Relaxed structures: Pd2Al

In Pd2Al, one Al atom in 8 was replaced by Li, Mn or Au. All runs used one cell of 24 atoms, in which the atoms and the lattice relaxed.

Li substituting for Al in Pd2Al (Pnma), 1 in 8, relaxed in PBEsol:
24
Lattice="-5.3638 4.056 0.012 5.3638 4.056 -0.012 0.0172 -4.056 -7.7417" pbc="T T T"
Pd -1.754 1.014 -7.23
Pd 3.596 1.014 -7.227
Al -4.288 1.014 -6.916
Al 1.035 1.014 -6.921
Pd -0.21 -1.02 -6.061
Pd -0.21 3.048 -6.061
Pd 2.472 -0.999 -5.572
Pd 2.472 3.027 -5.572
Li -1.687 1.014 -4.659
Al 3.706 1.014 -4.66
Pd 0.903 1.014 -4.378
Pd 0.889 5.07 -4.399
Pd -0.884 -1.012 -3.336
Pd -0.884 3.04 -3.336
Al -3.672 3.026 -3.103
Al 1.692 3.058 -3.115
Pd -2.461 1.014 -2.171
Pd -2.47 5.07 -2.192
Pd 0.217 1.014 -1.668
Pd 0.223 5.07 -1.672
Al -1.025 3.042 -0.793
Al 4.339 3.042 -0.805
Pd -3.578 3.041 -0.522
Pd 1.786 3.043 -0.534

Mn substituting for Al in Pd2Al (Pnma), 1 in 8, spin-polarized, relaxed in PBEsol:
24
Lattice="-5.3702 4.0654 -0.012 5.3702 4.0654 0.012 -0.0172 -4.0654 -7.7814" pbc="T T T"
Pd -1.801 1.016 -7.292
Pd 3.569 1.016 -7.246
Al -4.348 1.016 -6.974
Al 1 1.016 -6.968
Pd -0.261 -1.009 -6.096
Pd -0.261 3.042 -6.096
Pd 2.421 -0.98 -5.595
Pd 2.421 3.012 -5.595
Mn -1.729 1.016 -4.695
Al 3.702 1.016 -4.68
Pd 0.884 1.016 -4.39
Pd 0.885 5.082 -4.42
Pd -0.876 -1.031 -3.35
Pd -0.876 3.064 -3.35
Al -3.683 3.032 -3.116
Al 1.687 3.066 -3.104
Pd -2.455 1.016 -2.184
Pd -2.469 5.082 -2.232
Pd 0.226 1.016 -1.661
Pd 0.229 5.082 -1.67
Al -1.025 3.046 -0.804
Al 4.345 3.052 -0.792
Pd 1.79 3.046 -0.527
Pd -3.58 3.052 -0.539

Au substituting for Al in Pd2Al (Pnma), 1 in 8, relaxed in PBEsol:
24
Lattice="-5.3919 4.0719 -0.0303 5.3919 4.0719 0.0303 -0.0436 -4.0719 -7.8326" pbc="T T T"
Pd -1.846 1.018 -7.392
Pd 3.559 1.018 -7.284
Al -4.411 1.018 -7.053
Al 0.985 1.018 -6.995
Pd -0.299 -1.024 -6.15
Pd -0.299 3.06 -6.15
Pd 2.37 -0.924 -5.676
Pd 2.37 2.96 -5.676
Au -1.769 1.018 -4.722
Al 3.672 1.018 -4.677
Pd 0.826 5.09 -4.473
Pd 0.923 1.018 -4.371
Pd -0.838 -1.063 -3.325
Pd -0.838 3.099 -3.325
Al -3.661 3.013 -3.17
Al 1.731 3.095 -3.14
Pd -2.492 5.09 -2.241
Pd -2.464 1.018 -2.137
Pd 0.223 1.018 -1.664
Pd 0.231 5.09 -1.683
Al -1.031 3.05 -0.804
Al 4.361 3.058 -0.774
Pd -3.61 3.057 -0.571
Pd 1.782 3.051 -0.54
